Relaxed structures: WMoS2Se2

In WMoS2Se2, one W atom in 4 was replaced by Cr or Nb. All runs used one cell of 24 atoms, in which the atoms and the lattice relaxed.

Cr substituting for W in WMoS2Se2 (P3m1), 1 in 4, relaxed in PBE+D3(BJ) (VASP) (doubtful):
{"group": "P3m1", "cell": {"a": 6.405, "c": 12.408}, "sites": [["Cr", "1a", 0, 0, 0.7584], ["Mo", "1c", "2/3", "1/3", 0.24], ["Mo", "3d", 0.1667, 0.3333, 0.2401], ["S", "1a", 0, 0, 0.1166], ["S", "1c", "2/3", "1/3", 0.8852], ["S", "3d", 0.0003, 0.5001, 0.1164], ["S", "3d", 0.1608, 0.3217, 0.8802], ["Se", "1a", 0, 0, 0.3781], ["Se", "1c", "2/3", "1/3", 0.6216], ["Se", "3d", 0.0001, 0.5001, 0.3783], ["Se", "3d", 0.1622, 0.3243, 0.6245], ["W", "3d", 0.5, 0, 0.7606]]}

Nb substituting for W in WMoS2Se2 (P3m1), 1 in 4, relaxed in PBE+D3(BJ) (VASP):
{"group": "P3m1", "cell": {"a": 6.477, "c": 12.316}, "sites": [["Mo", "1c", "2/3", "1/3", 0.2385], ["Mo", "3d", 0.1667, 0.3334, 0.2388], ["Nb", "1a", 0, 0, 0.7619], ["S", "1a", 0, 0, 0.1159], ["S", "1c", "2/3", "1/3", 0.8836], ["S", "3d", 0.0004, 0.5002, 0.1157], ["S", "3d", 0.1691, 0.3383, 0.8857], ["Se", "1a", 0, 0, 0.3773], ["Se", "1c", "2/3", "1/3", 0.6233], ["Se", "3d", 0.1683, 0.3367, 0.621], ["Se", "3d", 0.5001, 0.0003, 0.3771], ["W", "3d", 0.0019, 0.5009, 0.7616]]}
